Relaxed structures: MgSe2

In MgSe2, one Se atom in 16 was replaced by P or Br. All runs used one cell of 24 atoms, in which the atoms and the lattice relaxed.

P substituting for Se in MgSe2 (P63/mmc), 1 in 16, relaxed in r2SCAN (VASP):
{"group": "P3m1", "cell": {"a": 8.3, "c": 9.846}, "sites": [["Mg", "1c", "2/3", "1/3", 0.2772], ["Mg", "1c", "2/3", "1/3", 0.7797], ["Mg", "3d", 0.1677, 0.3354, 0.777], ["Mg", "3d", 0.1694, 0.3388, 0.274], ["P", "1b", "1/3", "2/3", 0.1501], ["Se", "1a", 0, 0, 0.4044], ["Se", "1a", 0, 0, 0.6465], ["Se", "1b", "1/3", "2/3", 0.9218], ["Se", "3d", 0.0028, 0.5014, 0.4073], ["Se", "3d", 0.3341, 0.167, 0.9069], ["Se", "3d", 0.3343, 0.1672, 0.1476], ["Se", "3d", 0.5003, 0.0007, 0.6493]]}

P substituting for Se in MgSe2 (P63/mmc), 1 in 16, relaxed in PBEsol (GPAW):
{"group": "P3m1", "cell": {"a": 8.289, "c": 9.791}, "sites": [["Mg", "1c", "2/3", "1/3", 0.2779], ["Mg", "1c", "2/3", "1/3", 0.7797], ["Mg", "3d", 0.1681, 0.3361, 0.7771], ["Mg", "3d", 0.1688, 0.3377, 0.2736], ["P", "1b", "1/3", "2/3", 0.1525], ["Se", "1a", 0, 0, 0.4033], ["Se", "1a", 0, 0, 0.648], ["Se", "1b", "1/3", "2/3", 0.9214], ["Se", "3d", 0.0038, 0.5019, 0.4056], ["Se", "3d", 0.3341, 0.1671, 0.9055], ["Se", "3d", 0.3347, 0.1673, 0.1487], ["Se", "3d", 0.5005, 0.0011, 0.6504]]}

Br substituting for Se in MgSe2 (P63/mmc), 1 in 16, relaxed in r2SCAN (VASP):
{"group": "P3m1", "cell": {"a": 8.313, "c": 10.034}, "sites": [["Br", "1b", "1/3", "2/3", 0.1638], ["Mg", "1c", "2/3", "1/3", 0.2683], ["Mg", "1c", "2/3", "1/3", 0.7817], ["Mg", "3d", 0.1664, 0.3329, 0.2889], ["Mg", "3d", 0.1669, 0.3338, 0.7752], ["Se", "1a", 0, 0, 0.4115], ["Se", "1a", 0, 0, 0.6497], ["Se", "1b", "1/3", "2/3", 0.8748], ["Se", "3d", 0.3305, 0.1652, 0.1474], ["Se", "3d", 0.3318, 0.1659, 0.9084], ["Se", "3d", 0.5023, 0.0046, 0.6445], ["Se", "3d", 0.505, 0.01, 0.4076]]}

Br substituting for Se in MgSe2 (P63/mmc), 1 in 16, relaxed in PBEsol (GPAW):
{"group": "P3m1", "cell": {"a": 8.303, "c": 9.964}, "sites": [["Br", "1b", "1/3", "2/3", 0.1619], ["Mg", "1c", "2/3", "1/3", 0.2674], ["Mg", "1c", "2/3", "1/3", 0.7804], ["Mg", "3d", 0.1665, 0.333, 0.7754], ["Mg", "3d", 0.1668, 0.3336, 0.2892], ["Se", "1a", 0, 0, 0.41], ["Se", "1a", 0, 0, 0.6509], ["Se", "1b", "1/3", "2/3", 0.8759], ["Se", "3d", 0.3296, 0.1648, 0.1489], ["Se", "3d", 0.3317, 0.1659, 0.9072], ["Se", "3d", 0.5015, 0.003, 0.6462], ["Se", "3d", 0.5055, 0.0109, 0.4063]]}
